Hf2TaTiO8 (C222)

Hf2TaTiO8 was derived from Hf2WTiO8 (C222; itself made from TiO2 by substitution) by replacing W by Ta.

How was it computed?
VASP relaxed the cell in r2SCAN, with PBE PAW potentials (O, Ti_sv, Hf_pv, Ta_pv), a 520 eV cutoff, Gaussian smearing of 0.1 eV. That geometry also served for the hybrid HSE06 (VASP). A copy was also relaxed with PBEsol (VASP) and the machine-learned potential PET-OMat-S.

Computing times, on virtual CPUs of a shared Intel Xeon server
Method | k-points | One run
r2SCAN (VASP) | 7×7×6 | not given
r2SCAN (GPAW) | 7×7×6 | 12 min on 8 CPUs
PBEsol (VASP) | 7×7×6 | not given
LAK (VASP) | 7×7×6 | not given
HSE06 (VASP) | 4×4×4 | not given
PET-OMat-S | n/a | under 1 s on 1 CPU
PBEsol+DMFT (w2dynamics) | 6×8×8 | not given
One run is the wall time to compute the 12-atom cell from scratch, at fixed geometry with those k-points, plus any analysis of its bands, orbitals and charges, which differs between methods. DMFT's k-points and times are for primitive cells, which can have fewer atoms, and one run covers its bands and all the iterations of its loop.

The density of states is a broadened average over interpolated bands, and can be 20% or more from the value at the Fermi level itself. The spins were started parallel, and another order may lie lower.

What does the calculation predict?
Property | Method and value
Band gap (eV) | r2SCAN gives 0.55, HSE06 gives 2.11, PBEsol gives 0.00
Formation energy (eV/atom) | r2SCAN gives −3.518, PBEsol gives −3.278
Spin moment per atom (μB) | r2SCAN gives 0.08, HSE06 gives 0.08, PBEsol gives 0.05
Volume per atom (Å³) | r2SCAN gives 13.28, PBEsol gives 13.05, PET-OMat-S gives 13.46
Bulk modulus (GPa) | PET-OMat-S gives 171
Density of states within 0.4 eV of E_F (states/eV per atom) | PBEsol gives 0.40

In r2SCAN the valence edge is mainly Ti d; the conduction edge is mainly Ta d, Ti d and Hf d. Dynamical mean-field theory (PBEsol+DMFT in w2dynamics; U = 4.6 eV and J = 0.57 eV on Ti d; a static U of 8 eV on O p) describes the paramagnet at 600 K. Such results depend on U and J, and a gap is typically 0.6 eV off. The paramagnet is an insulator, whose states are 84% Ti d just below the gap and 57% just above. It has a gap of about 0.8 eV and unscreened d moments of up to 0.9 μB.

What is known of its stability?
At 0 K, PET-OMat-S finds no imaginary vibration at the zone centre.

Where are the atoms?
The crystal is orthorhombic, C222 (No. 21), with a = 5.594 Å, b = 10.192 Å, c = 5.589 Å. Its sites are O 4h (0, 0.3023, 1/2), 8l (0.242, 0.0432, 0.756), 4g (0, 0.2015, 0); Ti 2c (0, 1/2, 1/2); Hf 4k (1/4, 1/4, 0.745); Ta 2a (0, 0, 0).